Ba4ScNbSe8 (C2/m)

This crystal was built from Sr4BiNbO8 (C2/m; itself made from Sr2TiO4 by substitution) by replacing Bi by Sc, then replacing O by Se, then replacing Sr by Ba.

How was it computed?
We optimised the atoms and lattice with plane-wave PBE in VASP, keeping the symmetry. For comparison we relaxed it with the machine-learned potential PET-MAD-S 1.6.

Computing times, on virtual CPUs of a shared server
Method | k-points | One run
PBE (VASP) | 5×5×3 | 3.7 min on 6 CPUs
revTPSS (VASP) | 5×5×3 | 6.6 min on 8 CPUs
PET-MAD-S 1.6 | n/a | under 1 s on 1 CPU
One run is the wall time to compute the 14-atom cell from scratch, at fixed geometry with those k-points, plus any analysis of its bands, orbitals and charges, which differs between methods.

A machine-learned potential finds that this structure, once disturbed, distorts and gains at least 11 meV per atom.

Where are the atoms?
The crystal is monoclinic (C2/m). Its primitive cell in fractional coordinates:
a, b, c = 9.045, 9.045, 10.257 Å; α, β, γ = 106.5°, 106.5°, 32.91°
Se 0.8403 0.8403 0.4241
Se 0.1664 0.1664 0.0874
Se 0.9983 0.9983 0.2544
Se 0.5 0.5 0
Se 0.8336 0.8336 0.9126
Se 0.1597 0.1597 0.5759
Se 0.0017 0.0017 0.7456
Se 0.5 0.5 0.5
Ba 0.6421 0.6421 0.3104
Ba 0.3587 0.3587 0.1693
Ba 0.6413 0.6413 0.8307
Ba 0.3579 0.3579 0.6896
Nb 0 0 0.5
Sc 0 0 0

Sc has 6 Se at 2.56 to 2.76 Å; Nb has 6 Se at 2.51 to 2.65 Å.

What is known of its stability?
At 0 K, PET-MAD-S 1.6 finds it unstable, with imaginary vibration at the zone centre (down to 94i cm⁻¹).

What does the calculation predict?
Property | PBE | PET-MAD-S 1.6
Band gap (eV) | 0.02 | n/a
Formation energy (eV/atom) | −1.619 | −1.942
Volume per atom (Å³) | 31.11 | 30.59
Bulk modulus (GPa) | n/a | 47